MnCoRh2Al4 (I4mm)

MnCoRh2Al4 was built from MnCo3Al4 (P4/mmm) by replacing 66.7% of the Co by Rh in an ordered pattern.

How was it computed?
We optimised the atoms and lattice with plane-wave PBEsol in VASP, keeping the symmetry. For comparison we relaxed it with the machine-learned potential MACE-MPA-0.

Computing times, on virtual CPUs of a shared Intel Xeon server
Method | k-points | One run
PBEsol (VASP) | 8×8×8 | 5.7 min on 16 CPUs
r2SCAN (VASP) | 8×8×8 | 76 min on 16 CPUs
MACE-MPA-0 | n/a | under 1 s on 1 CPU
One run is the wall time to compute the 16-atom cell from scratch, at fixed geometry with those k-points, plus any analysis of its bands, orbitals and charges, which differs between methods.

The formation energy's elemental references include antiferromagnetic fcc Mn. Bulk MnCoRh2Al4 was computed with parallel spins. At its relaxed geometry under PBEsol, one antiparallel start ends about 195 meV per magnetic atom higher, and no other order was tried.

What does the calculation predict?
Method | Formation energy (eV/atom) | Spin moment per atom (μB) | Volume per atom (Å³) | Bulk modulus (GPa)
PBEsol | −0.745 | 0.21 | 12.52 | n/a
MACE-MPA-0 | −0.746 | n/a | 12.98 | 150

It has no band gap in PBEsol.

What is known of its stability?
At 0 K, MACE-MPA-0 finds no imaginary vibration in a supercell of 64 atoms. Its PBEsol energy of mixing from MnCo3Al4 and MnRh3Al4 in the P4/mmm structure is +17 meV/atom.

Where are the atoms?
The crystal is tetragonal (I4mm). Its primitive cell in fractional coordinates:
a, b, c = 4.112, 4.112, 12.2 Å; α, β, γ = 99.7°, 99.7°, 90°
Al 0.0616 0.5616 0.1231
Al 0.5616 0.0616 0.1231
Al 0.4356 0.9356 0.8712
Al 0.9356 0.4356 0.8712
Al 0.1899 0.6899 0.3799
Al 0.6899 0.1899 0.3799
Al 0.3129 0.8129 0.6257
Al 0.8129 0.3129 0.6257
Mn 0.9989 0.9989 0.9978
Mn 0.4985 0.4985 0.9971
Rh 0.2515 0.2515 0.5029
Rh 0.126 0.126 0.252
Rh 0.6265 0.6265 0.2529
Rh 0.8736 0.8736 0.7472
Co 0.751 0.751 0.502
Co 0.3741 0.3741 0.7481